Relaxed structures: Cs2NaYF6

In Cs2NaYF6, every Cs atom was replaced by K or Rb. Each began in the structure of Cs2NaYF6, and the atoms and the lattice relaxed within its symmetry.

Cs2NaYF6 (Fm-3m), relaxed in PBE (VASP):
{"group": "Fm-3m", "cell": {"a": 9.189}, "sites": [["Cs", "8c", 0.25, 0.25, 0.25], ["F", "24e", 0, 0, 0.2385], ["Na", "4b", 0, 0, 0.5], ["Y", "4a", 0, 0, 0]]}

Cs2NaYF6 (Fm-3m), relaxed in revPBE (GPAW):
{"group": "Fm-3m", "cell": {"a": 9.4}, "sites": [["Cs", "8c", 0.25, 0.25, 0.25], ["F", "24e", 0, 0, 0.2345], ["Na", "4b", 0, 0, 0.5], ["Y", "4a", 0, 0, 0]]}

Cs2NaYF6 (Fm-3m), relaxed in vdW-DF-cx (SIESTA):
{"group": "Fm-3m", "cell": {"a": 9.09}, "sites": [["Cs", "8c", 0.25, 0.25, 0.25], ["F", "24e", 0, 0, 0.2395], ["Na", "4b", 0, 0, 0.5], ["Y", "4a", 0, 0, 0]]}

K2NaYF6 (Fm-3m), unstable to distortion according to a learned potential, relaxed in PBE (VASP):
{"group": "Fm-3m", "cell": {"a": 8.885}, "sites": [["F", "24e", 0, 0, 0.244], ["K", "8c", 0.25, 0.25, 0.25], ["Na", "4b", 0, 0, 0.5], ["Y", "4a", 0, 0, 0]]}

K2NaYF6 (Fm-3m), unstable to distortion according to a learned potential, relaxed in revPBE (GPAW):
{"group": "Fm-3m", "cell": {"a": 9.055}, "sites": [["F", "24e", 0, 0, 0.2409], ["K", "8c", 0.25, 0.25, 0.25], ["Na", "4b", 0, 0, 0.5], ["Y", "4a", 0, 0, 0]]}

K2NaYF6 (Fm-3m), unstable to distortion according to a learned potential, relaxed in r2SCAN (GPAW):
{"group": "Fm-3m", "cell": {"a": 8.739}, "sites": [["F", "24e", 0, 0, 0.2461], ["K", "8c", 0.25, 0.25, 0.25], ["Na", "4b", 0, 0, 0.5], ["Y", "4a", 0, 0, 0]]}

Rb2NaYF6 (Fm-3m), relaxed in PBE (VASP):
{"group": "Fm-3m", "cell": {"a": 8.995}, "sites": [["F", "24e", 0, 0, 0.242], ["Na", "4b", 0, 0, 0.5], ["Rb", "8c", 0.25, 0.25, 0.25], ["Y", "4a", 0, 0, 0]]}

Rb2NaYF6 (Fm-3m), relaxed in revPBE (GPAW):
{"group": "Fm-3m", "cell": {"a": 9.184}, "sites": [["F", "24e", 0, 0, 0.2385], ["Na", "4b", 0, 0, 0.5], ["Rb", "8c", 0.25, 0.25, 0.25], ["Y", "4a", 0, 0, 0]]}

Rb2NaYF6 (Fm-3m), relaxed in r2SCAN (GPAW):
{"group": "Fm-3m", "cell": {"a": 8.832}, "sites": [["F", "24e", 0, 0, 0.2442], ["Na", "4b", 0, 0, 0.5], ["Rb", "8c", 0.25, 0.25, 0.25], ["Y", "4a", 0, 0, 0]]}

Rb2NaYF6 (Fm-3m), relaxed in vdW-DF-cx (SIESTA):
{"group": "Fm-3m", "cell": {"a": 8.934}, "sites": [["F", "24e", 0, 0, 0.2422], ["Na", "4b", 0, 0, 0.5], ["Rb", "8c", 0.25, 0.25, 0.25], ["Y", "4a", 0, 0, 0]]}

Rb2NaYF6 (Fm-3m), held on the lattice of Cs2NaYF6, relaxed in PBE (VASP):
{"group": "Fm-3m", "cell": {"a": 9.189}, "sites": [["F", "24e", 0, 0, 0.2386], ["Na", "4b", 0, 0, 0.5], ["Rb", "8c", 0.25, 0.25, 0.25], ["Y", "4a", 0, 0, 0]]}

Rb2NaYF6 (Fm-3m), held on the lattice of Cs2NaYF6, relaxed in revPBE (GPAW):
{"group": "Fm-3m", "cell": {"a": 9.4}, "sites": [["F", "24e", 0, 0, 0.2347], ["Na", "4b", 0, 0, 0.5], ["Rb", "8c", 0.25, 0.25, 0.25], ["Y", "4a", 0, 0, 0]]}

Rb2NaYF6 (Fm-3m), held on the lattice of Cs2NaYF6, relaxed in r2SCAN (GPAW):
{"group": "Fm-3m", "cell": {"a": 9.024}, "sites": [["F", "24e", 0, 0, 0.2409], ["Na", "4b", 0, 0, 0.5], ["Rb", "8c", 0.25, 0.25, 0.25], ["Y", "4a", 0, 0, 0]]}
